Relaxed structures: KO3Cl

In KO3Cl, every Cl atom was replaced by Br or I. Each began in the structure of KO3Cl, and the atoms and the lattice relaxed within its symmetry.

KO3Cl (P21/m), relaxed in AM05 (SIESTA):
{"group": "P2_1/m", "cell": {"a": 4.734, "b": 5.585, "c": 7.11, "beta": 107.93}, "sites": [["Cl", "2e", 0.1389, 0.25, 0.1826], ["K", "2e", 0.3492, 0.25, 0.7089], ["O", "2e", 0.4168, 0.25, 0.1172], ["O", "4f", 0.1583, 0.0306, 0.3139]]}

KO3Br (P21/m), relaxed in AM05 (SIESTA):
{"group": "P2_1/m", "cell": {"a": 4.607, "b": 5.971, "c": 7.283, "beta": 107.57}, "sites": [["Br", "2e", 0.1175, 0.25, 0.165], ["K", "2e", 0.3382, 0.25, 0.687], ["O", "2e", 0.4307, 0.25, 0.0889], ["O", "4f", 0.1577, 0.0233, 0.3125]]}

KO3I (P21/m), relaxed in AM05 (SIESTA):
{"group": "P2_1/m", "cell": {"a": 4.409, "b": 6.467, "c": 7.293, "beta": 107.53}, "sites": [["I", "2e", 0.0905, 0.25, 0.1272], ["K", "2e", 0.324, 0.25, 0.6586], ["O", "2e", 0.4742, 0.25, 0.0634], ["O", "4f", 0.1484, 0.0224, 0.2937]]}

KO3Br (P21/m), held on the lattice of KO3Cl, relaxed in AM05 (SIESTA):
{"group": "P2_1/m", "cell": {"a": 4.735, "b": 5.585, "c": 7.111, "beta": 107.94}, "sites": [["Br", "2e", 0.1223, 0.25, 0.1626], ["K", "2e", 0.3472, 0.25, 0.6915], ["O", "2e", 0.4401, 0.25, 0.0999], ["O", "4f", 0.1497, 0.0085, 0.3117]]}
